Relaxed structures: TiVC2

In TiVC2, every V atom was replaced by Zr or Hf. Each began in the structure of TiVC2, and the atoms and the lattice relaxed within its symmetry.

TiVC2 (R-3m), relaxed in LDA (VASP):
{"group": "R-3m", "cell": {"a": 2.949, "c": 14.49}, "sites": [["C", "6c", 0, 0, 0.2469], ["Ti", "3a", 0, 0, 0], ["V", "3b", 0, 0, 0.5]]}

TiVC2 (R-3m), relaxed in HSE06 (our DFT code):
{"group": "R-3m", "cell": {"a": 2.967, "c": 14.579}, "sites": [["C", "6c", 0, 0, 0.2466], ["Ti", "3a", 0, 0, 0], ["V", "3b", 0, 0, 0.5]]}

TiZrC2 (R-3m), relaxed in LAK (VASP):
{"group": "R-3m", "cell": {"a": 3.231, "c": 15.749}, "sites": [["C", "6c", 0, 0, 0.2552], ["Ti", "3a", 0, 0, 0], ["Zr", "3b", 0, 0, 0.5]]}

TiZrC2 (R-3m), relaxed in HSE06 (our DFT code):
{"group": "R-3m", "cell": {"a": 3.192, "c": 15.57}, "sites": [["C", "6c", 0, 0, 0.2554], ["Ti", "3a", 0, 0, 0], ["Zr", "3b", 0, 0, 0.5]]}

TiHfC2 (R-3m), relaxed in LAK (VASP):
{"group": "R-3m", "cell": {"a": 3.2, "c": 15.612}, "sites": [["C", "6c", 0, 0, 0.2538], ["Hf", "3b", 0, 0, 0.5], ["Ti", "3a", 0, 0, 0]]}

TiHfC2 (R-3m), relaxed in HSE06 (our DFT code):
{"group": "R-3m", "cell": {"a": 3.173, "c": 15.484}, "sites": [["C", "6c", 0, 0, 0.2545], ["Hf", "3b", 0, 0, 0.5], ["Ti", "3a", 0, 0, 0]]}

TiHfC2 (R-3m), held on the lattice of TiVC2, relaxed in r2SCAN (our DFT code):
{"group": "R-3m", "cell": {"a": 2.989, "c": 14.685}, "sites": [["C", "6c", 0, 0, 0.2551], ["Hf", "3b", 0, 0, 0.5], ["Ti", "3a", 0, 0, 0]]}

TiHfC2 (R-3m), held on the lattice of TiVC2, relaxed in PBEsol (our DFT code):
{"group": "R-3m", "cell": {"a": 2.967, "c": 14.581}, "sites": [["C", "6c", 0, 0, 0.2554], ["Hf", "3b", 0, 0, 0.5], ["Ti", "3a", 0, 0, 0]]}

TiHfC2 (R-3m), held on the lattice of TiVC2, relaxed in LAK (VASP):
{"group": "R-3m", "cell": {"a": 3.012, "c": 14.794}, "sites": [["C", "6c", 0, 0, 0.2549], ["Hf", "3b", 0, 0, 0.5], ["Ti", "3a", 0, 0, 0]]}

TiHfC2 (R-3m), held on the lattice of TiVC2, relaxed in HSE06 (our DFT code):
{"group": "R-3m", "cell": {"a": 2.967, "c": 14.58}, "sites": [["C", "6c", 0, 0, 0.2556], ["Hf", "3b", 0, 0, 0.5], ["Ti", "3a", 0, 0, 0]]}
